Relaxed structures: In2GaAlP4

In In2GaAlP4, every P atom was replaced by N or Sb. Each began in the structure of In2GaAlP4, and the atoms and the lattice relaxed within its symmetry.

In2GaAlP4 (Pm), relaxed in LAK (VASP):
{"group": "Pm", "cell": {"a": 7.03, "b": 4.059, "c": 7.052, "beta": 109.37}, "sites": [["Al", "1a", 0.4991, 0, 0.4987], ["Ga", "1b", 0.997, 0.5, 0.5035], ["In", "1a", 0.0031, 0, 0.0055], ["In", "1b", 0.5022, 0.5, 0.9972], ["P", "1a", 0.1306, 0, 0.3929], ["P", "1a", 0.6214, 0, 0.854], ["P", "1b", 0.1207, 0.5, 0.8609], ["P", "1b", 0.6258, 0.5, 0.3875]]}

In2GaAlN4 (Pm), relaxed in HSE06 (our DFT code):
{"group": "Pm", "cell": {"a": 5.758, "b": 3.325, "c": 5.805, "beta": 109.28}, "sites": [["Al", "1a", 0.5012, 0, 0.5034], ["Ga", "1b", 0.0012, 0.5, 0.5031], ["In", "1a", 0.9997, 0, 0.0021], ["In", "1b", 0.5014, 0.5, 0.0017], ["N", "1a", 0.1391, 0, 0.3961], ["N", "1a", 0.6146, 0, 0.8438], ["N", "1b", 0.1172, 0.5, 0.8517], ["N", "1b", 0.6256, 0.5, 0.3981]]}

In2GaAlN4 (Pm), relaxed in r2SCAN (our DFT code):
{"group": "Pm", "cell": {"a": 5.764, "b": 3.328, "c": 5.822, "beta": 109.24}, "sites": [["Al", "1a", 0.5013, 0, 0.5033], ["Ga", "1b", 0.001, 0.5, 0.5029], ["In", "1a", 0.9998, 0, 0.0027], ["In", "1b", 0.5017, 0.5, 0.0023], ["N", "1a", 0.1398, 0, 0.397], ["N", "1a", 0.6141, 0, 0.8424], ["N", "1b", 0.1168, 0.5, 0.8503], ["N", "1b", 0.6255, 0.5, 0.3991]]}

In2GaAlN4 (Pm), relaxed in LAK (VASP):
{"group": "Pm", "cell": {"a": 5.827, "b": 3.365, "c": 5.874, "beta": 109.21}, "sites": [["Al", "1a", 0.5011, 0, 0.5044], ["Ga", "1b", 0.002, 0.5, 0.5036], ["In", "1a", 0.9996, 0, 0.0011], ["In", "1b", 0.5011, 0.5, 0.0013], ["N", "1a", 0.1412, 0, 0.3969], ["N", "1a", 0.6139, 0, 0.842], ["N", "1b", 0.117, 0.5, 0.851], ["N", "1b", 0.6241, 0.5, 0.3997]]}

In2GaAlSb4 (Pm), relaxed in HSE06 (our DFT code):
{"group": "Pm", "cell": {"a": 7.77, "b": 4.492, "c": 7.784, "beta": 109.37}, "sites": [["Al", "1a", 0.5, 0, 0.4993], ["Ga", "1b", 0.9998, 0.5, 0.4998], ["In", "1a", 0.0003, 0, 0.0016], ["In", "1b", 0.5008, 0.5, 0.0017], ["Sb", "1a", 0.1285, 0, 0.387], ["Sb", "1a", 0.6205, 0, 0.8616], ["Sb", "1b", 0.1207, 0.5, 0.8619], ["Sb", "1b", 0.6294, 0.5, 0.387]]}

In2GaAlSb4 (Pm), relaxed in PBEsol (our DFT code):
{"group": "Pm", "cell": {"a": 7.735, "b": 4.479, "c": 7.756, "beta": 109.31}, "sites": [["Al", "1a", 0.4996, 0, 0.4985], ["Ga", "1b", 0.9998, 0.5, 0.4995], ["In", "1a", 0.0008, 0, 0.0025], ["In", "1b", 0.5011, 0.5, 0.0022], ["Sb", "1a", 0.1279, 0, 0.3874], ["Sb", "1a", 0.6205, 0, 0.8614], ["Sb", "1b", 0.1204, 0.5, 0.8614], ["Sb", "1b", 0.6299, 0.5, 0.3871]]}

In2GaAlSb4 (Pm), relaxed in LAK (VASP):
{"group": "Pm", "cell": {"a": 7.932, "b": 4.585, "c": 7.949, "beta": 109.45}, "sites": [["Al", "1a", 0.4996, 0, 0.4993], ["Ga", "1b", 0.9967, 0.5, 0.5005], ["In", "1a", 0.0029, 0, 0.0047], ["In", "1b", 0.502, 0.5, 0.9979], ["Sb", "1a", 0.1287, 0, 0.3899], ["Sb", "1a", 0.6228, 0, 0.8599], ["Sb", "1b", 0.1213, 0.5, 0.8628], ["Sb", "1b", 0.626, 0.5, 0.385]]}
